Relaxed structures: SrCa2NSb

In SrCa2NSb, a fraction x of the Ca atoms was replaced by Ba. Every composition used one cell of 10 atoms with 4 of these sites, and the atoms and the lattice relaxed.

SrCa2NSb (P4/mmm), relaxed in r2SCAN (our DFT code):
{"group": "P4/mmm", "cell": {"a": 4.885, "c": 5.142}, "sites": [["Ca", "2e", 0, 0.5, 0.5], ["N", "1b", 0, 0, 0.5], ["Sb", "1c", 0.5, 0.5, 0], ["Sr", "1a", 0, 0, 0]]}

SrCa2NSb (P4/mmm), relaxed in PBEsol (our DFT code):
{"group": "P4/mmm", "cell": {"a": 4.838, "c": 5.093}, "sites": [["Ca", "2e", 0, 0.5, 0.5], ["N", "1b", 0, 0, 0.5], ["Sb", "1c", 0.5, 0.5, 0], ["Sr", "1a", 0, 0, 0]]}

SrCa2NSb (P4/mmm), relaxed in LDA (VASP):
{"group": "P4/mmm", "cell": {"a": 4.787, "c": 5.045}, "sites": [["Ca", "2e", 0, 0.5, 0.5], ["N", "1b", 0, 0, 0.5], ["Sb", "1c", 0.5, 0.5, 0], ["Sr", "1a", 0, 0, 0]]}

SrCa2NSb (P4/mmm), relaxed in vdW-DF2 (VASP):
{"group": "P4/mmm", "cell": {"a": 4.97, "c": 5.257}, "sites": [["Ca", "2e", 0, 0.5, 0.5], ["N", "1b", 0, 0, 0.5], ["Sb", "1c", 0.5, 0.5, 0], ["Sr", "1a", 0, 0, 0]]}

SrCa2NSb (P4/mmm), relaxed in r2SCAN+D3(BJ)-ATM (our DFT code):
{"group": "P4/mmm", "cell": {"a": 4.863, "c": 5.116}, "sites": [["Ca", "2e", 0, 0.5, 0.5], ["N", "1b", 0, 0, 0.5], ["Sb", "1c", 0.5, 0.5, 0], ["Sr", "1a", 0, 0, 0]]}

Sr2BaCa3N2Sb2 (Fmmm), relaxed in PBEsol (our DFT code):
{"group": "Fmmm", "cell": {"a": 9.707, "b": 10.182, "c": 10.312}, "sites": [["Ba", "4b", 0, 0, 0.5], ["Ca", "4a", 0, 0, 0], ["Ca", "8e", 0.25, 0.25, 0], ["N", "8h", 0, 0.2368, 0], ["Sb", "8d", 0.25, 0, 0.25], ["Sr", "8c", 0, 0.25, 0.25]]}

Sr2BaCa3N2Sb2 (Fmmm), relaxed in LDA (VASP):
{"group": "Fmmm", "cell": {"a": 9.606, "b": 10.076, "c": 10.22}, "sites": [["Ba", "4b", 0, 0, 0.5], ["Ca", "4a", 0, 0, 0], ["Ca", "8e", 0.25, 0.25, 0], ["N", "8h", 0, 0.2364, 0], ["Sb", "8d", 0.25, 0, 0.25], ["Sr", "8c", 0, 0.25, 0.25]]}

Sr2BaCa3N2Sb2 (Fmmm), relaxed in vdW-DF2 (VASP):
{"group": "Fmmm", "cell": {"a": 9.971, "b": 10.517, "c": 10.665}, "sites": [["Ba", "4b", 0, 0, 0.5], ["Ca", "4a", 0, 0, 0], ["Ca", "8e", 0.25, 0.25, 0], ["N", "8h", 0, 0.2358, 0], ["Sb", "8d", 0.25, 0, 0.25], ["Sr", "8c", 0, 0.25, 0.25]]}

Sr2BaCa3N2Sb2 (Fmmm), relaxed in r2SCAN+D3(BJ)-ATM (our DFT code):
{"group": "Fmmm", "cell": {"a": 9.768, "b": 10.24, "c": 10.373}, "sites": [["Ba", "4b", 0, 0, 0.5], ["Ca", "4a", 0, 0, 0], ["Ca", "8e", 0.25, 0.25, 0], ["N", "8h", 0, 0.2364, 0], ["Sb", "8d", 0.25, 0, 0.25], ["Sr", "8c", 0, 0.25, 0.25]]}

SrBaCaNSb (Pmmm), relaxed in r2SCAN (our DFT code):
{"group": "Pmmm", "cell": {"a": 4.922, "b": 5.278, "c": 5.449}, "sites": [["Ba", "1g", 0, 0.5, 0.5], ["Ca", "1f", 0.5, 0.5, 0], ["N", "1e", 0, 0.5, 0], ["Sb", "1d", 0.5, 0, 0.5], ["Sr", "1a", 0, 0, 0]]}

SrBaCaNSb (Pmmm), relaxed in PBEsol (our DFT code):
{"group": "Pmmm", "cell": {"a": 4.868, "b": 5.214, "c": 5.389}, "sites": [["Ba", "1g", 0, 0.5, 0.5], ["Ca", "1f", 0.5, 0.5, 0], ["N", "1e", 0, 0.5, 0], ["Sb", "1d", 0.5, 0, 0.5], ["Sr", "1a", 0, 0, 0]]}

SrBaCaNSb (Pmmm), relaxed in LDA (VASP):
{"group": "Pmmm", "cell": {"a": 4.818, "b": 5.171, "c": 5.328}, "sites": [["Ba", "1g", 0, 0.5, 0.5], ["Ca", "1f", 0.5, 0.5, 0], ["N", "1e", 0, 0.5, 0], ["Sb", "1d", 0.5, 0, 0.5], ["Sr", "1a", 0, 0, 0]]}

SrBaCaNSb (Pmmm), relaxed in vdW-DF2 (VASP):
{"group": "Pmmm", "cell": {"a": 4.998, "b": 5.398, "c": 5.593}, "sites": [["Ba", "1g", 0, 0.5, 0.5], ["Ca", "1f", 0.5, 0.5, 0], ["N", "1e", 0, 0.5, 0], ["Sb", "1d", 0.5, 0, 0.5], ["Sr", "1a", 0, 0, 0]]}

SrBaCaNSb (Pmmm), relaxed in r2SCAN+D3(BJ)-ATM (our DFT code):
{"group": "Pmmm", "cell": {"a": 4.902, "b": 5.253, "c": 5.421}, "sites": [["Ba", "1g", 0, 0.5, 0.5], ["Ca", "1f", 0.5, 0.5, 0], ["N", "1e", 0, 0.5, 0], ["Sb", "1d", 0.5, 0, 0.5], ["Sr", "1a", 0, 0, 0]]}

Sr2Ba3CaN2Sb2 (Fmmm), relaxed in PBEsol (our DFT code):
{"group": "Fmmm", "cell": {"a": 10.264, "b": 10.384, "c": 10.807}, "sites": [["Ba", "4a", 0, 0, 0], ["Ba", "8d", 0.25, 0, 0.25], ["Ca", "4b", 0, 0, 0.5], ["N", "8g", 0.2356, 0, 0.5], ["Sb", "8c", 0, 0.25, 0.25], ["Sr", "8e", 0.25, 0.25, 0]]}

Sr2Ba3CaN2Sb2 (Fmmm), relaxed in LDA (VASP):
{"group": "Fmmm", "cell": {"a": 10.162, "b": 10.295, "c": 10.689}, "sites": [["Ba", "4a", 0, 0, 0], ["Ba", "8d", 0.25, 0, 0.25], ["Ca", "4b", 0, 0, 0.5], ["N", "8g", 0.2351, 0, 0.5], ["Sb", "8c", 0, 0.25, 0.25], ["Sr", "8e", 0.25, 0.25, 0]]}

Sr2Ba3CaN2Sb2 (Fmmm), relaxed in vdW-DF2 (VASP):
{"group": "Fmmm", "cell": {"a": 10.601, "b": 10.738, "c": 11.224}, "sites": [["Ba", "4a", 0, 0, 0], ["Ba", "8d", 0.25, 0, 0.25], ["Ca", "4b", 0, 0, 0.5], ["N", "8g", 0.2343, 0, 0.5], ["Sb", "8c", 0, 0.25, 0.25], ["Sr", "8e", 0.25, 0.25, 0]]}

Sr2Ba3CaN2Sb2 (Fmmm), relaxed in r2SCAN+D3(BJ)-ATM (our DFT code):
{"group": "Fmmm", "cell": {"a": 10.341, "b": 10.471, "c": 10.884}, "sites": [["Ba", "4a", 0, 0, 0], ["Ba", "8d", 0.25, 0, 0.25], ["Ca", "4b", 0, 0, 0.5], ["N", "8g", 0.235, 0, 0.5], ["Sb", "8c", 0, 0.25, 0.25], ["Sr", "8e", 0.25, 0.25, 0]]}

SrBa2NSb (P4/mmm), relaxed in PBEsol (our DFT code):
{"group": "P4/mmm", "cell": {"a": 5.428, "c": 5.177}, "sites": [["Ba", "2e", 0, 0.5, 0.5], ["N", "1b", 0, 0, 0.5], ["Sb", "1c", 0.5, 0.5, 0], ["Sr", "1a", 0, 0, 0]]}

SrBa2NSb (P4/mmm), relaxed in LDA (VASP):
{"group": "P4/mmm", "cell": {"a": 5.372, "c": 5.135}, "sites": [["Ba", "2e", 0, 0.5, 0.5], ["N", "1b", 0, 0, 0.5], ["Sb", "1c", 0.5, 0.5, 0], ["Sr", "1a", 0, 0, 0]]}

SrBa2NSb (P4/mmm), relaxed in vdW-DF2 (VASP):
{"group": "P4/mmm", "cell": {"a": 5.639, "c": 5.346}, "sites": [["Ba", "2e", 0, 0.5, 0.5], ["N", "1b", 0, 0, 0.5], ["Sb", "1c", 0.5, 0.5, 0], ["Sr", "1a", 0, 0, 0]]}

SrBa2NSb (P4/mmm), relaxed in r2SCAN+D3(BJ)-ATM (our DFT code):
{"group": "P4/mmm", "cell": {"a": 5.473, "c": 5.223}, "sites": [["Ba", "2e", 0, 0.5, 0.5], ["N", "1b", 0, 0, 0.5], ["Sb", "1c", 0.5, 0.5, 0], ["Sr", "1a", 0, 0, 0]]}
